Relaxed structures: BaCaAu2

In BaCaAu2, one Ba atom in 8 was replaced by Rb, Sr or Hf. All runs used one cell of 32 atoms, in which the atoms and the lattice relaxed.

BaCaAu2 (P4/mmm), relaxed in r2SCAN:
{"group": "P4/mmm", "cell": {"a": 3.821, "c": 7.502}, "sites": [["Au", "2h", 0.5, 0.5, 0.2935], ["Ba", "1a", 0, 0, 0], ["Ca", "1b", 0, 0, 0.5]]}

BaCaAu2 (P4/mmm), relaxed in PBEsol:
{"group": "P4/mmm", "cell": {"a": 3.763, "c": 7.401}, "sites": [["Au", "2h", 0.5, 0.5, 0.2913], ["Ba", "1a", 0, 0, 0], ["Ca", "1b", 0, 0, 0.5]]}

BaCaAu2 (P4/mmm), relaxed in HSE06:
{"group": "P4/mmm", "cell": {"a": 3.854, "c": 7.56}, "sites": [["Au", "2h", 0.5, 0.5, 0.2932], ["Ba", "1a", 0, 0, 0], ["Ca", "1b", 0, 0, 0.5]]}

Rb substituting for Ba in BaCaAu2 (P4/mmm), 1 in 8, relaxed in r2SCAN:
{"group": "I4/mmm", "cell": {"a": 10.821, "c": 15.034}, "sites": [["Au", "16n", 0, 0.2486, 0.3543], ["Au", "16n", 0, 0.2572, 0.1509], ["Ba", "2b", 0, 0, 0.5], ["Ba", "4c", 0, 0.5, 0], ["Ba", "8h", 0.2456, 0.2456, 0], ["Ca", "4d", 0, 0.5, 0.25], ["Ca", "4e", 0, 0, 0.2475], ["Ca", "8f", 0.25, 0.25, 0.25], ["Rb", "2a", 0, 0, 0]]}

Rb substituting for Ba in BaCaAu2 (P4/mmm), 1 in 8, relaxed in PBEsol:
{"group": "I4/mmm", "cell": {"a": 10.659, "c": 14.829}, "sites": [["Au", "16n", 0, 0.2487, 0.3555], ["Au", "16n", 0, 0.2575, 0.1496], ["Ba", "2b", 0, 0, 0.5], ["Ba", "4c", 0, 0.5, 0], ["Ba", "8h", 0.2459, 0.2459, 0], ["Ca", "4d", 0, 0.5, 0.25], ["Ca", "4e", 0, 0, 0.2473], ["Ca", "8f", 0.25, 0.25, 0.25], ["Rb", "2a", 0, 0, 0]]}

Rb substituting for Ba in BaCaAu2 (P4/mmm), 1 in 8, relaxed in HSE06:
{"group": "I4/mmm", "cell": {"a": 10.928, "c": 15.156}, "sites": [["Au", "16n", 0, 0.2486, 0.3543], ["Au", "16n", 0, 0.2579, 0.1512], ["Ba", "2b", 0, 0, 0.5], ["Ba", "4c", 0, 0.5, 0], ["Ba", "8h", 0.2464, 0.2464, 0], ["Ca", "4d", 0, 0.5, 0.25], ["Ca", "4e", 0, 0, 0.2476], ["Ca", "8f", 0.25, 0.25, 0.25], ["Rb", "2a", 0, 0, 0]]}

Sr substituting for Ba in BaCaAu2 (P4/mmm), 1 in 8, relaxed in r2SCAN:
{"group": "I4/mmm", "cell": {"a": 10.775, "c": 14.958}, "sites": [["Au", "16n", 0, 0.2463, 0.1441], ["Au", "16n", 0, 0.2497, 0.3525], ["Ba", "2b", 0, 0, 0.5], ["Ba", "4c", 0, 0.5, 0], ["Ba", "8h", 0.2498, 0.2498, 0], ["Ca", "4d", 0, 0.5, 0.25], ["Ca", "4e", 0, 0, 0.2481], ["Ca", "8f", 0.25, 0.25, 0.25], ["Sr", "2a", 0, 0, 0]]}

Sr substituting for Ba in BaCaAu2 (P4/mmm), 1 in 8, relaxed in PBEsol:
{"group": "I4/mmm", "cell": {"a": 10.616, "c": 14.765}, "sites": [["Au", "16n", 0, 0.2466, 0.1431], ["Au", "16n", 0, 0.2496, 0.3538], ["Ba", "2b", 0, 0, 0.5], ["Ba", "4c", 0, 0.5, 0], ["Ba", "8h", 0.2499, 0.2499, 0.5], ["Ca", "4d", 0, 0.5, 0.25], ["Ca", "4e", 0, 0, 0.2486], ["Ca", "8f", 0.25, 0.25, 0.25], ["Sr", "2a", 0, 0, 0]]}

Sr substituting for Ba in BaCaAu2 (P4/mmm), 1 in 8, relaxed in HSE06:
{"group": "I4/mmm", "cell": {"a": 10.872, "c": 15.082}, "sites": [["Au", "16n", 0, 0.2468, 0.144], ["Au", "16n", 0, 0.2496, 0.3528], ["Ba", "2b", 0, 0, 0.5], ["Ba", "4c", 0, 0.5, 0], ["Ba", "8h", 0.2499, 0.2499, 0], ["Ca", "4d", 0, 0.5, 0.25], ["Ca", "4e", 0, 0, 0.2482], ["Ca", "8f", 0.25, 0.25, 0.25], ["Sr", "2a", 0, 0, 0]]}

Hf substituting for Ba in BaCaAu2 (P4/mmm), 1 in 8, relaxed in r2SCAN:
{"group": "I4/mmm", "cell": {"a": 10.696, "c": 14.906}, "sites": [["Au", "16n", 0, 0.2128, 0.1225], ["Au", "16n", 0, 0.252, 0.3514], ["Ba", "2b", 0, 0, 0.5], ["Ba", "4c", 0, 0.5, 0], ["Ba", "8h", 0.2453, 0.2453, 0.5], ["Ca", "4d", 0, 0.5, 0.25], ["Ca", "4e", 0, 0, 0.251], ["Ca", "8f", 0.25, 0.25, 0.25], ["Hf", "2a", 0, 0, 0]]}

Hf substituting for Ba in BaCaAu2 (P4/mmm), 1 in 8, relaxed in PBEsol:
{"group": "I4/mmm", "cell": {"a": 10.548, "c": 14.7}, "sites": [["Au", "16n", 0, 0.214, 0.1223], ["Au", "16n", 0, 0.2518, 0.3525], ["Ba", "2b", 0, 0, 0.5], ["Ba", "4c", 0, 0.5, 0], ["Ba", "8h", 0.2443, 0.2443, 0.5], ["Ca", "4d", 0, 0.5, 0.25], ["Ca", "4e", 0, 0, 0.2518], ["Ca", "8f", 0.25, 0.25, 0.25], ["Hf", "2a", 0, 0, 0]]}

Hf substituting for Ba in BaCaAu2 (P4/mmm), 1 in 8, relaxed in HSE06:
{"group": "I4/mmm", "cell": {"a": 10.789, "c": 15.028}, "sites": [["Au", "16n", 0, 0.2115, 0.1207], ["Au", "16n", 0, 0.252, 0.3524], ["Ba", "2b", 0, 0, 0.5], ["Ba", "4c", 0, 0.5, 0], ["Ba", "8h", 0.246, 0.246, 0.5], ["Ca", "4d", 0, 0.5, 0.25], ["Ca", "4e", 0, 0, 0.2507], ["Ca", "8f", 0.25, 0.25, 0.25], ["Hf", "2a", 0, 0, 0]]}
